Relaxed structures: W3MoTeSe7

Biaxial strain was applied to W3MoTeSe7 in the (001) plane. Positive strain is tensile. Indices refer to the conventional cell of the ordered crystal (Pm). The atoms and the rest of the lattice relaxed, so that the only stress is the imposed one.

W3MoTeSe7 (Pm), -3% biaxial strain in the (001) plane, relaxed in PBE+D3(BJ):
{"group": "Pm", "cell": {"a": 5.8, "b": 3.2, "c": 13.134, "beta": 92.11}, "sites": [["Mo", "1b", 0.0007, 0.5, 0.4934], ["Se", "1a", 0.1017, 0, 0.3558], ["Se", "1a", 0.376, 0, 0.8785], ["Se", "1a", 0.7392, 0, 0.1327], ["Se", "1a", 0.773, 0, 0.6067], ["Se", "1b", 0.2435, 0.5, 0.0988], ["Se", "1b", 0.2826, 0.5, 0.6467], ["Se", "1b", 0.8783, 0.5, 0.8425], ["Te", "1b", 0.6065, 0.5, 0.3701], ["W", "1a", 0.0018, 0, 0.9818], ["W", "1a", 0.3793, 0, 0.5086], ["W", "1b", 0.6175, 0.5, 0.9939]]}

W3MoTeSe7 (Pm), -1.5% biaxial strain in the (001) plane, relaxed in PBE+D3(BJ):
{"group": "Pm", "cell": {"a": 5.89, "b": 3.249, "c": 12.951, "beta": 92.24}, "sites": [["Mo", "1b", 0.0025, 0.5, 0.4931], ["Se", "1a", 0.1026, 0, 0.355], ["Se", "1a", 0.3761, 0, 0.8795], ["Se", "1a", 0.7393, 0, 0.1334], ["Se", "1a", 0.7742, 0, 0.6049], ["Se", "1b", 0.2422, 0.5, 0.0977], ["Se", "1b", 0.284, 0.5, 0.6481], ["Se", "1b", 0.8768, 0.5, 0.8414], ["Te", "1b", 0.6064, 0.5, 0.3719], ["W", "1a", 0.3776, 0, 0.5092], ["W", "1a", 0.9997, 0, 0.9811], ["W", "1b", 0.6184, 0.5, 0.9942]]}

W3MoTeSe7 (Pm), +1.5% biaxial strain in the (001) plane, relaxed in PBE+D3(BJ):
{"group": "Pm", "cell": {"a": 6.069, "b": 3.348, "c": 12.583, "beta": 92.23}, "sites": [["Mo", "1b", 0.0043, 0.5, 0.4929], ["Se", "1a", 0.1031, 0, 0.3532], ["Se", "1a", 0.378, 0, 0.8809], ["Se", "1a", 0.7385, 0, 0.1346], ["Se", "1a", 0.773, 0, 0.6028], ["Se", "1b", 0.2411, 0.5, 0.0967], ["Se", "1b", 0.2849, 0.5, 0.6502], ["Se", "1b", 0.8782, 0.5, 0.8395], ["Te", "1b", 0.6064, 0.5, 0.3741], ["W", "1a", 0.3738, 0, 0.5098], ["W", "1a", 0.9982, 0, 0.9806], ["W", "1b", 0.6206, 0.5, 0.9941]]}

W3MoTeSe7 (Pm), +3% biaxial strain in the (001) plane, relaxed in PBE+D3(BJ):
{"group": "Pm", "cell": {"a": 6.159, "b": 3.398, "c": 12.313, "beta": 92.88}, "sites": [["Mo", "1b", 0.0106, 0.5, 0.4917], ["Se", "1a", 0.1056, 0, 0.3502], ["Se", "1a", 0.3735, 0, 0.8828], ["Se", "1a", 0.7319, 0, 0.1371], ["Se", "1a", 0.7802, 0, 0.6015], ["Se", "1b", 0.2345, 0.5, 0.0967], ["Se", "1b", 0.2937, 0.5, 0.6513], ["Se", "1b", 0.8744, 0.5, 0.8387], ["Te", "1b", 0.6087, 0.5, 0.3737], ["W", "1a", 0.3779, 0, 0.509], ["W", "1a", 0.9914, 0, 0.9824], ["W", "1b", 0.6177, 0.5, 0.9943]]}

W3MoTeSe7 (Pm), +3% biaxial strain in the (001) plane, other dimensions held, relaxed in PBE+D3(BJ):
{"group": "Pm", "cell": {"a": 6.159, "b": 3.398, "c": 12.769, "beta": 92.27}, "sites": [["Mo", "1b", 0.0108, 0.5, 0.4948], ["Se", "1a", 0.1073, 0, 0.3579], ["Se", "1a", 0.3747, 0, 0.8829], ["Se", "1a", 0.7309, 0, 0.1302], ["Se", "1a", 0.7786, 0, 0.6011], ["Se", "1b", 0.2325, 0.5, 0.0915], ["Se", "1b", 0.2919, 0.5, 0.6486], ["Se", "1b", 0.8755, 0.5, 0.841], ["Te", "1b", 0.6123, 0.5, 0.3788], ["W", "1a", 0.3782, 0, 0.511], ["W", "1a", 0.9908, 0, 0.9794], ["W", "1b", 0.6166, 0.5, 0.9921]]}
